Relaxed structures: TaW6Al

In TaW6Al, every Ta atom was replaced by Ti, Nb or Mo. Each began in the structure of TaW6Al, and the atoms and the lattice relaxed within its symmetry.

TaW6Al (R-3m), relaxed in PBEsol (our DFT code):
{"group": "R-3m", "cell": {"a": 4.467, "c": 21.875}, "sites": [["Al", "3a", 0, 0, 0], ["Ta", "3b", 0, 0, 0.5], ["W", "6c", 0, 0, 0.1256], ["W", "6c", 0, 0, 0.2527], ["W", "6c", 0, 0, 0.3759]]}

TaW6Al (R-3m), relaxed in optB88-vdW (VASP):
{"group": "R-3m", "cell": {"a": 4.509, "c": 22.09}, "sites": [["Al", "3a", 0, 0, 0], ["Ta", "3b", 0, 0, 0.5], ["W", "6c", 0, 0, 0.1256], ["W", "6c", 0, 0, 0.2528], ["W", "6c", 0, 0, 0.3759]]}

TaW6Al (R-3m), relaxed in r2SCAN+SOC (our DFT code):
{"group": "R-3m", "cell": {"a": 4.487, "c": 22.001}, "sites": [["Al", "3a", 0, 0, 0], ["Ta", "3b", 0, 0, 0.5], ["W", "6c", 0, 0, 0.1255], ["W", "6c", 0, 0, 0.2527], ["W", "6c", 0, 0, 0.376]]}

TaW6Al (R-3m), relaxed in MS1 (VASP):
{"group": "R-3m", "cell": {"a": 4.467, "c": 21.883}, "sites": [["Al", "3a", 0, 0, 0], ["Ta", "3b", 0, 0, 0.5], ["W", "6c", 0, 0, 0.1257], ["W", "6c", 0, 0, 0.2527], ["W", "6c", 0, 0, 0.376]]}

TaW6Al (R-3m), relaxed in HSE06 (our DFT code):
{"group": "R-3m", "cell": {"a": 4.479, "c": 21.975}, "sites": [["Al", "3a", 0, 0, 0], ["Ta", "3b", 0, 0, 0.5], ["W", "6c", 0, 0, 0.1254], ["W", "6c", 0, 0, 0.2532], ["W", "6c", 0, 0, 0.3761]]}

TaW6Al (R-3m), relaxed in LDA (SIESTA):
{"group": "R-3m", "cell": {"a": 4.442, "c": 21.747}, "sites": [["Al", "3a", 0, 0, 0], ["Ta", "3b", 0, 0, 0.5], ["W", "6c", 0, 0, 0.1257], ["W", "6c", 0, 0, 0.2527], ["W", "6c", 0, 0, 0.376]]}

TiW6Al (R-3m), relaxed in PBEsol (our DFT code):
{"group": "R-3m", "cell": {"a": 4.437, "c": 21.739}, "sites": [["Al", "3a", 0, 0, 0], ["Ti", "3b", 0, 0, 0.5], ["W", "6c", 0, 0, 0.126], ["W", "6c", 0, 0, 0.2521], ["W", "6c", 0, 0, 0.3766]]}

TiW6Al (R-3m), relaxed in r2SCAN+SOC (our DFT code):
{"group": "R-3m", "cell": {"a": 4.461, "c": 21.852}, "sites": [["Al", "3a", 0, 0, 0], ["Ti", "3b", 0, 0, 0.5], ["W", "6c", 0, 0, 0.1258], ["W", "6c", 0, 0, 0.2523], ["W", "6c", 0, 0, 0.3766]]}

TiW6Al (R-3m), relaxed in MS1 (VASP):
{"group": "R-3m", "cell": {"a": 4.443, "c": 21.772}, "sites": [["Al", "3a", 0, 0, 0], ["Ti", "3b", 0, 0, 0.5], ["W", "6c", 0, 0, 0.1259], ["W", "6c", 0, 0, 0.2521], ["W", "6c", 0, 0, 0.3763]]}

TiW6Al (R-3m), relaxed in HSE06 (our DFT code):
{"group": "R-3m", "cell": {"a": 4.451, "c": 21.851}, "sites": [["Al", "3a", 0, 0, 0], ["Ti", "3b", 0, 0, 0.5], ["W", "6c", 0, 0, 0.1259], ["W", "6c", 0, 0, 0.2524], ["W", "6c", 0, 0, 0.377]]}

TiW6Al (R-3m), relaxed in LDA (SIESTA):
{"group": "R-3m", "cell": {"a": 4.415, "c": 21.605}, "sites": [["Al", "3a", 0, 0, 0], ["Ti", "3b", 0, 0, 0.5], ["W", "6c", 0, 0, 0.1261], ["W", "6c", 0, 0, 0.2521], ["W", "6c", 0, 0, 0.3766]]}

NbW6Al (R-3m), relaxed in PBEsol (our DFT code):
{"group": "R-3m", "cell": {"a": 4.467, "c": 21.854}, "sites": [["Al", "3a", 0, 0, 0], ["Nb", "3b", 0, 0, 0.5], ["W", "6c", 0, 0, 0.1259], ["W", "6c", 0, 0, 0.2532], ["W", "6c", 0, 0, 0.3765]]}

NbW6Al (R-3m), relaxed in r2SCAN+SOC (our DFT code):
{"group": "R-3m", "cell": {"a": 4.487, "c": 21.993}, "sites": [["Al", "3a", 0, 0, 0], ["Nb", "3b", 0, 0, 0.5], ["W", "6c", 0, 0, 0.1257], ["W", "6c", 0, 0, 0.2533], ["W", "6c", 0, 0, 0.3765]]}

NbW6Al (R-3m), relaxed in MS1 (VASP):
{"group": "R-3m", "cell": {"a": 4.47, "c": 21.877}, "sites": [["Al", "3a", 0, 0, 0], ["Nb", "3b", 0, 0, 0.5], ["W", "6c", 0, 0, 0.1258], ["W", "6c", 0, 0, 0.2532], ["W", "6c", 0, 0, 0.3765]]}

NbW6Al (R-3m), relaxed in HSE06 (our DFT code):
{"group": "R-3m", "cell": {"a": 4.477, "c": 21.958}, "sites": [["Al", "3a", 0, 0, 0], ["Nb", "3b", 0, 0, 0.5], ["W", "6c", 0, 0, 0.1257], ["W", "6c", 0, 0, 0.2537], ["W", "6c", 0, 0, 0.3767]]}

NbW6Al (R-3m), relaxed in LDA (SIESTA):
{"group": "R-3m", "cell": {"a": 4.444, "c": 21.731}, "sites": [["Al", "3a", 0, 0, 0], ["Nb", "3b", 0, 0, 0.5], ["W", "6c", 0, 0, 0.1258], ["W", "6c", 0, 0, 0.2532], ["W", "6c", 0, 0, 0.3765]]}

MoW6Al (R-3m), relaxed in PBEsol (our DFT code):
{"group": "R-3m", "cell": {"a": 4.445, "c": 21.72}, "sites": [["Al", "3a", 0, 0, 0], ["Mo", "3b", 0, 0, 0.5], ["W", "6c", 0, 0, 0.1265], ["W", "6c", 0, 0, 0.2525], ["W", "6c", 0, 0, 0.3773]]}

MoW6Al (R-3m), relaxed in optB88-vdW (VASP):
{"group": "R-3m", "cell": {"a": 4.487, "c": 21.93}, "sites": [["Al", "3a", 0, 0, 0], ["Mo", "3b", 0, 0, 0.5], ["W", "6c", 0, 0, 0.1265], ["W", "6c", 0, 0, 0.2527], ["W", "6c", 0, 0, 0.3774]]}

MoW6Al (R-3m), relaxed in r2SCAN+SOC (our DFT code):
{"group": "R-3m", "cell": {"a": 4.465, "c": 21.829}, "sites": [["Al", "3a", 0, 0, 0], ["Mo", "3b", 0, 0, 0.5], ["W", "6c", 0, 0, 0.1265], ["W", "6c", 0, 0, 0.2526], ["W", "6c", 0, 0, 0.3772]]}

MoW6Al (R-3m), relaxed in MS1 (VASP):
{"group": "R-3m", "cell": {"a": 4.449, "c": 21.746}, "sites": [["Al", "3a", 0, 0, 0], ["Mo", "3b", 0, 0, 0.5], ["W", "6c", 0, 0, 0.1265], ["W", "6c", 0, 0, 0.2526], ["W", "6c", 0, 0, 0.3774]]}

MoW6Al (R-3m), relaxed in HSE06 (our DFT code):
{"group": "R-3m", "cell": {"a": 4.455, "c": 21.779}, "sites": [["Al", "3a", 0, 0, 0], ["Mo", "3b", 0, 0, 0.5], ["W", "6c", 0, 0, 0.1269], ["W", "6c", 0, 0, 0.2528], ["W", "6c", 0, 0, 0.3776]]}

MoW6Al (R-3m), relaxed in LDA (SIESTA):
{"group": "R-3m", "cell": {"a": 4.424, "c": 21.611}, "sites": [["Al", "3a", 0, 0, 0], ["Mo", "3b", 0, 0, 0.5], ["W", "6c", 0, 0, 0.1265], ["W", "6c", 0, 0, 0.2526], ["W", "6c", 0, 0, 0.3773]]}
